Relaxed structures: CaZn2P2

Hydrostatic pressure was applied to CaZn2P2. The atoms and the lattice relaxed at each pressure.

CaZn2P2 (P-3m1), relaxed in LDA (CP2K):
{"group": "P-3m1", "cell": {"a": 3.955, "c": 6.654}, "sites": [["Ca", "1a", 0, 0, 0], ["P", "2d", "1/3", "2/3", 0.2609], ["Zn", "2d", "1/3", "2/3", 0.6338]]}

CaZn2P2 (P-3m1), at 5 GPa, relaxed in PBEsol (GPAW):
{"group": "P-3m1", "cell": {"a": 3.917, "c": 6.573}, "sites": [["Ca", "1a", 0, 0, 0], ["P", "2d", "1/3", "2/3", 0.2585], ["Zn", "2d", "1/3", "2/3", 0.6332]]}

CaZn2P2 (P-3m1), at 5 GPa, relaxed in LDA (CP2K):
{"group": "P-3m1", "cell": {"a": 3.89, "c": 6.5}, "sites": [["Ca", "1a", 0, 0, 0], ["P", "2d", "1/3", "2/3", 0.2577], ["Zn", "2d", "1/3", "2/3", 0.6342]]}

CaZn2P2 (P-3m1), at 10 GPa, relaxed in PBEsol (GPAW):
{"group": "P-3m1", "cell": {"a": 3.863, "c": 6.443}, "sites": [["Ca", "1a", 0, 0, 0], ["P", "2d", "1/3", "2/3", 0.2559], ["Zn", "2d", "1/3", "2/3", 0.6334]]}

CaZn2P2 (P-3m1), at 10 GPa, relaxed in LDA (CP2K):
{"group": "P-3m1", "cell": {"a": 3.838, "c": 6.377}, "sites": [["Ca", "1a", 0, 0, 0], ["P", "2d", "1/3", "2/3", 0.2552], ["Zn", "2d", "1/3", "2/3", 0.6346]]}

CaZn2P2 (P-3m1), at 20 GPa, relaxed in PBEsol (GPAW):
{"group": "P-3m1", "cell": {"a": 3.78, "c": 6.239}, "sites": [["Ca", "1a", 0, 0, 0], ["P", "2d", "1/3", "2/3", 0.2518], ["Zn", "2d", "1/3", "2/3", 0.6339]]}

CaZn2P2 (P-3m1), at 20 GPa, relaxed in LDA (CP2K):
{"group": "P-3m1", "cell": {"a": 3.758, "c": 6.185}, "sites": [["Ca", "1a", 0, 0, 0], ["P", "2d", "1/3", "2/3", 0.2512], ["Zn", "2d", "1/3", "2/3", 0.6348]]}
